Relaxed structures: In2GaAlAs4

In In2GaAlAs4, one Ga atom in 4 was replaced by Si or Ge. All runs used one cell of 32 atoms, in which the atoms and the lattice relaxed.

In2GaAlAs4 (R3m), relaxed in rSCAN (VASP):
{"group": "R3m", "cell": {"a": 4.164, "c": 40.884}, "sites": [["Al", "3a", 0, 0, 0.9396], ["As", "3a", 0, 0, 0.2549], ["As", "3a", 0, 0, 0.4996], ["As", "3a", 0, 0, 0.7451], ["As", "3a", 0, 0, 0.9998], ["Ga", "3a", 0, 0, 0.6853], ["In", "3a", 0, 0, 0.1902], ["In", "3a", 0, 0, 0.4354]]}

Si substituting for Ga in In2GaAlAs4 (R3m), 1 in 4, relaxed in PBEsol (VASP):
{"group": "R3m", "cell": {"a": 8.337, "c": 40.745}, "sites": [["Al", "3a", 0, 0, 0.4395], ["Al", "9b", 0.168, 0.3361, 0.773], ["As", "3a", 0, 0, 0.0001], ["As", "3a", 0, 0, 0.2434], ["As", "3a", 0, 0, 0.5], ["As", "3a", 0, 0, 0.756], ["As", "9b", 0.1667, 0.3334, 0.3328], ["As", "9b", 0.1668, 0.3337, 0.0881], ["As", "9b", 0.1673, 0.3347, 0.5786], ["As", "9b", 0.1696, 0.3392, 0.8339], ["Ga", "9b", 0.003, 0.5015, 0.1854], ["In", "3a", 0, 0, 0.6905], ["In", "3a", 0, 0, 0.936], ["In", "9b", 0.1672, 0.3343, 0.0233], ["In", "9b", 0.1673, 0.3346, 0.2683], ["Si", "3a", 0, 0, 0.1848]]}

Si substituting for Ga in In2GaAlAs4 (R3m), 1 in 4, relaxed in rSCAN (VASP):
{"group": "R3m", "cell": {"a": 8.35, "c": 40.832}, "sites": [["Al", "3a", 0, 0, 0.5603], ["Al", "9b", 0.0027, 0.5014, 0.5602], ["As", "3a", 0, 0, 0.2438], ["As", "3a", 0, 0, 0.5001], ["As", "3a", 0, 0, 0.7569], ["As", "3a", 0, 0, 0.9999], ["As", "9b", 0.0002, 0.5001, 0.0006], ["As", "9b", 0.0004, 0.5002, 0.2451], ["As", "9b", 0.0014, 0.5007, 0.7548], ["As", "9b", 0.0061, 0.5031, 0.4996], ["Ga", "9b", 0.1681, 0.3362, 0.1479], ["In", "3a", 0, 0, 0.064], ["In", "3a", 0, 0, 0.3094], ["In", "9b", 0.001, 0.5005, 0.0651], ["In", "9b", 0.0013, 0.5007, 0.3101], ["Si", "3a", 0, 0, 0.8153]]}

Ge substituting for Ga in In2GaAlAs4 (R3m), 1 in 4, relaxed in PBEsol (VASP):
{"group": "R3m", "cell": {"a": 8.354, "c": 40.816}, "sites": [["Al", "3a", 0, 0, 0.4395], ["Al", "9b", 0.1669, 0.3339, 0.7726], ["As", "3a", 0, 0, 0.2451], ["As", "3a", 0, 0, 0.5], ["As", "3a", 0, 0, 0.7551], ["As", "3a", 0, 0, 0], ["As", "9b", 0.0002, 0.5001, 0.9997], ["As", "9b", 0.0046, 0.5023, 0.4999], ["As", "9b", 0.1667, 0.3335, 0.0882], ["As", "9b", 0.1672, 0.3343, 0.5787], ["Ga", "9b", 0.0024, 0.5012, 0.1855], ["Ge", "3a", 0, 0, 0.1845], ["In", "3a", 0, 0, 0.69], ["In", "3a", 0, 0, 0.9358], ["In", "9b", 0.1669, 0.3338, 0.0233], ["In", "9b", 0.1676, 0.3351, 0.2687]]}

Ge substituting for Ga in In2GaAlAs4 (R3m), 1 in 4, relaxed in rSCAN (VASP):
{"group": "R3m", "cell": {"a": 8.369, "c": 40.871}, "sites": [["Al", "3a", 0, 0, 0.9399], ["Al", "9b", 0.0014, 0.5007, 0.9395], ["As", "3a", 0, 0, 0.0002], ["As", "3a", 0, 0, 0.2543], ["As", "3a", 0, 0, 0.5003], ["As", "3a", 0, 0, 0.7447], ["As", "9b", 0.0016, 0.5008, 0.4996], ["As", "9b", 0.0077, 0.5038, 0.9998], ["As", "9b", 0.1667, 0.3334, 0.5886], ["As", "9b", 0.1672, 0.3343, 0.0787], ["Ga", "9b", 0.0007, 0.5003, 0.6855], ["Ge", "3a", 0, 0, 0.6839], ["In", "3a", 0, 0, 0.1892], ["In", "3a", 0, 0, 0.4359], ["In", "9b", 0.1669, 0.3338, 0.5237], ["In", "9b", 0.1669, 0.3338, 0.7685]]}
